ScCuAu3Sn (R3m)

ScCuAu3Sn was built from ScCu4Sn (F-43m) by replacing 75% of the Cu by Au in an ordered pattern.

The geometry is from r2SCAN (our DFT code, 500 eV cutoff) under symmetry constraints. Values from PBEsol (our DFT code), the machine-learned potential PET-MAD-S 1.6 and GAM (VASP) follow a separate relaxation.

Computing times, on virtual CPUs of a shared AMD EPYC server
Method | k-points | One run
r2SCAN (our DFT code) | 10×10×10 | 1.9 min on 1 CPU
PBEsol (our DFT code) | 10×10×10 | 74 s on 1 CPU
GAM (VASP) | 10×10×10 | not given
PET-MAD-S 1.6 | n/a | under 1 s on 1 CPU
One run is the wall time to compute the 6-atom cell from scratch, at fixed geometry with those k-points, plus any analysis of its bands, orbitals and charges, which differs between methods.

A machine-learned potential finds that this structure, once disturbed, distorts and gains at least 33 meV per atom. GAM is a nonseparable gradient functional of the Minnesota family, made for molecules, including those with transition metals. The density of states is a broadened average over interpolated bands, and can be 20% or more from the value at the Fermi level itself.

The crystal is trigonal (R3m). Its primitive cell in fractional coordinates:
a, b, c = 5.236, 5.236, 5.236 Å; α, β, γ = 64.21°, 64.21°, 64.21°
Sc 0.9992 0.9992 0.9992
Au 0.375 0.8779 0.375
Au 0.375 0.375 0.8779
Au 0.8779 0.375 0.375
Cu 0.3761 0.3761 0.3761
Sn 0.7468 0.7468 0.7468

Property | Method and value
Formation energy (eV/atom) | r2SCAN gives −0.268, PBEsol gives −0.309, PET-MAD-S 1.6 gives −0.299, GAM gives −0.172
Volume per atom (Å³) | r2SCAN gives 18.49, PBEsol gives 18.08, PET-MAD-S 1.6 gives 18.40, GAM gives 19.68
Density of states within 0.4 eV of E_F (states/eV per atom) | r2SCAN gives 0.58, PBEsol gives 0.58, GAM gives 0.66

It has no band gap in r2SCAN.

At 0 K, r2SCAN finds it unstable, with imaginary vibration at the zone centre (down to 40i cm⁻¹).